Computed properties of CaGa2Si2O8 (P-3c1)

The starting structure is that of CaAl2Si2O8 (P-3c1), with Al replaced by Ga.

VASP relaxed the cell in PBE, with PBE PAW potentials (O, Si, Ca_sv, Ga_d), a 520 eV cutoff, Gaussian smearing of 0.02 eV. That geometry also served for the hybrid PBEsol0 (VASP) and rSCAN (VASP). A copy was also relaxed with the machine-learned potential MACE-MPA-0.

Computing times, on virtual CPUs of a shared server
Method | k-points | One run
PBE (VASP) | 5×5×2 | 4.9 min on 2 CPUs
rSCAN (VASP) | 5×5×2 | 8.8 min on 6 CPUs
PBEsol0 (VASP) | 3×3×1 | 8.4 min on 8 CPUs
MACE-MPA-0 | n/a | 1 s on 1 CPU
One run is the wall time to compute the 26-atom cell from scratch, at fixed geometry with those k-points, plus any analysis of its bands, orbitals and charges, which differs between methods.

The crystal is trigonal, P-3c1 (No. 165), with a = 5.220 Å, c = 15.175 Å. Its sites are O 12g (0.0223, 0.6355, 0.0950), 4d (1/3, 2/3, 0.2395); Si 4d (1/3, 2/3, 0.1344); Ca 2b (0, 0, 0); Ga 4d (2/3, 1/3, 0.1423). Ca has 6 O at 2.44 Å; Ga has 4 O at 1.79 to 1.88 Å; Si has 4 O at 1.60 to 1.66 Å.

At 0 K, MACE-MPA-0 finds no imaginary vibration at the zone centre.

Band gap (eV): PBE gives 3.84, PBEsol0 gives 6.33, rSCAN gives 4.40
Formation energy (eV/atom): PBE gives −2.535, MACE-MPA-0 gives −2.707
Volume per atom (Å³): PBE gives 13.78, MACE-MPA-0 gives 13.83
Bulk modulus (GPa): MACE-MPA-0 gives 90
Harmonic-mean electron mass (m_e): PBE gives 0.451
Harmonic-mean hole mass (m_e): PBE gives 2.84

In PBE the gap is direct; the valence edge is mainly O p; the conduction edge is mainly O s and Ga s.